Relaxed structures: InGa3AsSb3

Films of InGa3AsSb3 with (010) faces were cut to different thicknesses. Each has the bulk's composition, and bare surfaces. Indices refer to the conventional cell of the ordered crystal (Cm). The in-plane lattice was held at the bulk's, and all atoms relaxed.

InGa3AsSb3 (Cm), relaxed in r2SCAN:
{"group": "Cm", "cell": {"a": 6.239, "b": 5.538, "c": 10.841, "beta": 91.15}, "sites": [["As", "2a", 0.0019, 0, 0.0203], ["Ga", "2a", 0.0483, 0, 0.5333], ["Ga", "2a", 0.0834, 0.5, 0.0651], ["Ga", "2a", 0.2896, 0.5, 0.3074], ["In", "2a", 0.3164, 0, 0.8378], ["Sb", "2a", 0.2335, 0, 0.2399], ["Sb", "2a", 0.2777, 0.5, 0.739], ["Sb", "2a", 0.4992, 0, 0.5072]]}

InGa3AsSb3 (Cm), relaxed in PBEsol:
{"group": "Cm", "cell": {"a": 6.172, "b": 5.516, "c": 10.682, "beta": 91.46}, "sites": [["As", "2a", 0.4985, 0.5, 0.0201], ["Ga", "2a", 0.0493, 0, 0.5344], ["Ga", "2a", 0.0784, 0.5, 0.0603], ["Ga", "2a", 0.2927, 0.5, 0.3073], ["In", "2a", 0.3087, 0, 0.8334], ["Sb", "2a", 0.2425, 0, 0.2426], ["Sb", "2a", 0.2807, 0.5, 0.7435], ["Sb", "2a", 0.4992, 0, 0.5083]]}

The (010) surface of InGa3AsSb3 (Cm), 5.5 Å film, relaxed in r2SCAN:
16
Lattice="10.845 0.0341 0 -0.1426 6.2322 0 0 0 15.7578" pbc="T T F"
Sb 8.499 1.88 6.103
Sb 2.997 4.547 6.135
Sb 5.757 0.149 6.172
As 0.072 3.559 6.374
In 1.611 1.056 6.76
Ga 7.137 4.169 7.197
Ga 9.732 5.789 7.186
Ga 4.329 2.35 7.262
Ga 4.257 5.466 8.496
Ga 7.208 1.053 8.561
Ga 9.804 2.673 8.572
In 1.54 4.172 8.998
As 0.143 0.443 9.383
Sb 3.069 1.431 9.623
Sb 5.686 3.265 9.585
Sb 8.428 4.996 9.655

The (010) surface of InGa3AsSb3 (Cm), 5.5 Å film, relaxed in PBEsol:
16
Lattice="10.6813 0.0008 0 -0.1593 6.1699 0 0 0 15.7578" pbc="T T F"
Sb 5.676 0.143 6.147
Sb 8.364 1.802 6.101
Sb 2.911 4.558 6.121
As 0.086 3.485 6.353
In 1.598 1.045 6.85
Ga 4.301 2.375 7.234
Ga 6.986 4.073 7.17
Ga 9.536 5.659 7.18
Ga 4.221 5.46 8.523
Ga 7.065 0.988 8.587
Ga 9.616 2.574 8.578
In 1.518 4.13 8.908
As 0.166 0.4 9.405
Sb 2.991 1.473 9.637
Sb 5.596 3.228 9.61
Sb 8.284 4.887 9.656

The (010) surface of InGa3AsSb3 (Cm), 8.3 Å film, relaxed in r2SCAN:
24
Lattice="10.845 0.0341 0 -0.1426 6.2322 0 0 0 18.5155" pbc="T T F"
Sb 8.605 1.768 6.122
Sb 2.979 4.76 6.189
In 1.503 1.141 6.351
Sb 5.386 6.208 6.415
Ga 6.629 3.654 6.625
Ga 4.222 2.39 6.749
As 10.605 3.347 6.883
Ga 9.782 5.756 7.128
As 0.324 0.255 9.258
Ga 7.739 1.493 9.258
Sb 2.938 1.582 9.258
Ga 10.062 2.66 9.258
Sb 5.53 3.305 9.258
In 2.43 4.646 9.258
Sb 8.147 4.886 9.258
Ga 5.219 6.157 9.258
Ga 9.782 5.756 11.387
As 10.605 3.347 11.633
Ga 4.222 2.39 11.766
Ga 6.629 3.654 11.891
Sb 5.386 6.208 12.101
In 1.503 1.141 12.165
Sb 2.979 4.76 12.327
Sb 8.605 1.768 12.394

The (010) surface of InGa3AsSb3 (Cm), 8.3 Å film, relaxed in PBEsol:
24
Lattice="10.6813 0.0008 0 -0.1593 6.1699 0 0 0 18.5155" pbc="T T F"
Sb 8.401 1.712 6.216
Sb 2.883 4.708 6.216
In 1.492 1.088 6.403
Sb 5.31 6.169 6.441
Ga 6.591 3.707 6.702
Ga 4.161 2.38 6.756
As 10.487 3.273 6.818
Ga 9.598 5.65 7.061
As 0.24 0.22 9.258
Sb 2.857 1.443 9.258
Ga 7.66 1.466 9.258
Ga 10.061 2.683 9.258
Sb 5.34 3.279 9.258
In 2.25 4.468 9.258
Sb 8.036 4.723 9.258
Ga 5.129 6.107 9.258
Ga 9.598 5.65 11.455
As 10.487 3.273 11.698
Ga 4.161 2.38 11.76
Ga 6.591 3.707 11.813
In 1.492 1.088 12.112
Sb 5.31 6.169 12.075
Sb 8.401 1.712 12.3
Sb 2.883 4.708 12.299

The (010) surface of InGa3AsSb3 (Cm), 11.0 Å film, relaxed in r2SCAN:
32
Lattice="10.845 0.0341 0 -0.1426 6.2322 0 0 0 21.2733" pbc="T T F"
Sb 2.844 4.693 5.949
Sb 5.265 6.166 6.091
Sb 8.456 1.772 6.32
In 1.606 1.157 6.488
Ga 4.331 2.443 6.768
Ga 6.657 3.845 6.876
As 10.592 3.228 7.029
Ga 9.953 5.748 7.144
In 2.211 4.577 8.927
Ga 5.041 6.076 8.908
Ga 7.544 1.334 8.994
Sb 8.124 4.826 9.208
Sb 2.849 1.563 9.289
Ga 9.989 2.524 9.389
Sb 5.417 3.233 9.406
As 0.093 0.078 9.543
As 0.021 3.194 11.731
Sb 5.488 0.117 11.868
Ga 9.918 5.64 11.884
Sb 2.777 4.679 11.984
Sb 8.195 1.71 12.065
In 2.282 1.461 12.346
Ga 7.472 4.45 12.279
Ga 5.112 2.96 12.365
Ga 10.025 2.632 14.13
As 10.663 0.112 14.245
Ga 6.729 0.729 14.397
Ga 4.26 5.559 14.505
In 1.535 4.273 14.786
Sb 8.385 4.888 14.954
Sb 5.336 3.05 15.182
Sb 2.915 1.577 15.325

The (010) surface of InGa3AsSb3 (Cm), 11.0 Å film, relaxed in PBEsol:
32
Lattice="10.6813 0.0008 0 -0.1593 6.1699 0 0 0 21.2733" pbc="T T F"
Sb 2.815 4.572 6.001
Sb 5.216 6.159 6.03
Sb 8.297 1.738 6.227
In 1.486 0.969 6.654
As 10.487 3.225 6.735
Ga 4.349 2.446 6.924
Ga 6.761 3.987 6.96
Ga 9.529 5.603 7.097
Ga 4.931 5.984 8.814
Ga 7.394 1.3 8.925
In 1.962 4.322 8.887
Ga 9.881 2.574 9.172
As 0.095 0.115 9.441
Sb 2.819 1.432 9.367
Sb 8.066 4.771 9.441
Sb 5.348 3.254 9.462
Sb 5.428 0.169 11.811
Sb 8.146 1.686 11.833
As 0.016 3.2 11.833
Sb 2.739 4.517 11.906
Ga 9.801 5.659 12.101
Ga 7.314 4.385 12.348
In 2.042 1.237 12.387
Ga 5.011 2.899 12.459
Ga 9.608 2.518 14.176
Ga 6.841 0.902 14.313
Ga 4.269 5.531 14.349
As 10.566 0.14 14.538
In 1.406 4.054 14.619
Sb 8.217 4.822 15.046
Sb 5.296 3.074 15.243
Sb 2.895 1.487 15.273

The (010) surface of InGa3AsSb3 (Cm), 13.8 Å film, relaxed in r2SCAN:
40
Lattice="10.845 0.0341 0 -0.1426 6.2322 0 0 0 24.031" pbc="T T F"
Sb 2.915 4.568 6.014
Sb 5.258 6.177 6.245
In 1.301 0.92 6.382
Sb 8.369 1.887 6.476
Ga 4.202 2.345 6.872
Ga 7.219 4.344 6.987
Ga 9.652 5.57 7.005
As 10.614 3.185 7.135
In 2.131 4.44 8.985
Sb 2.77 1.386 9.129
Ga 7.509 1.358 9.122
Ga 5.05 6.118 9.115
Sb 5.451 3.299 9.166
As 0.037 0.07 9.326
Ga 9.964 2.559 9.517
Sb 8.224 4.914 9.596
Sb 5.397 0.085 12.016
In 2.045 1.425 12.016
Sb 8.273 1.571 12.016
Ga 4.858 2.818 12.016
As 10.705 3.229 12.016
Ga 7.102 4.16 12.016
Sb 2.738 4.635 12.016
Ga 10.469 5.855 12.016
Sb 8.224 4.914 14.435
Ga 9.964 2.559 14.514
As 0.037 0.07 14.705
Sb 2.77 1.386 14.902
Ga 7.509 1.358 14.909
Sb 5.451 3.299 14.865
Ga 5.05 6.118 14.916
In 2.131 4.44 15.046
As 10.614 3.185 16.896
Ga 7.219 4.344 17.044
Ga 9.652 5.57 17.026
Ga 4.202 2.345 17.159
In 1.301 0.92 17.649
Sb 8.369 1.887 17.555
Sb 5.258 6.177 17.786
Sb 2.915 4.568 18.017

The (010) surface of InGa3AsSb3 (Cm), 13.8 Å film, relaxed in PBEsol:
40
Lattice="10.6813 0.0008 0 -0.1593 6.1699 0 0 0 24.031" pbc="T T F"
Sb 2.776 4.538 6.07
Sb 5.179 6.109 6.287
In 1.384 0.98 6.41
Sb 8.224 1.767 6.459
Ga 4.166 2.344 6.846
Ga 7.047 4.199 6.992
Ga 9.501 5.537 7.034
As 10.467 3.155 7.072
In 2.041 4.339 9.014
Ga 7.427 1.344 9.142
Ga 4.982 6.025 9.13
Sb 2.742 1.347 9.168
Sb 5.319 3.231 9.228
As 0.058 0.094 9.345
Ga 9.877 2.556 9.493
Sb 8.088 4.815 9.588
Sb 5.324 0.039 12.016
In 1.984 1.38 12.016
Sb 8.111 1.494 12.016
Ga 4.723 2.75 12.016
As 10.511 3.173 12.016
Ga 7 4.082 12.016
Sb 2.626 4.586 12.016
Ga 10.18 5.778 12.016
Sb 8.088 4.815 14.443
Ga 9.877 2.556 14.538
As 0.058 0.094 14.686
Sb 5.319 3.231 14.803
Sb 2.742 1.347 14.863
Ga 7.427 1.344 14.889
Ga 4.982 6.025 14.901
In 2.041 4.339 15.017
As 10.467 3.155 16.959
Ga 7.047 4.199 17.039
Ga 9.501 5.537 16.997
Ga 4.166 2.344 17.185
In 1.384 0.98 17.621
Sb 8.224 1.767 17.572
Sb 5.179 6.109 17.744
Sb 2.776 4.538 17.961
